Relaxed structures: Ga3AlO6

In Ga3AlO6, every Ga atom was replaced by Sc, In or Bi. Each began in the structure of Ga3AlO6, and the atoms and the lattice relaxed within its symmetry.

Sc3AlO6 (R3), held on the lattice of Ga3AlO6, relaxed in PBE (Quantum ESPRESSO):
{"group": "R3", "cell": {"a": 5.001, "c": 13.501}, "sites": [["Al", "3a", 0, 0, 0.651], ["O", "9b", 0.0034, 0.6293, 0.9164], ["O", "9b", 0.0149, 0.2951, 0.7443], ["Sc", "3a", 0, 0, 0.1449], ["Sc", "3a", 0, 0, 0.3583], ["Sc", "3a", 0, 0, 0.8637]]}
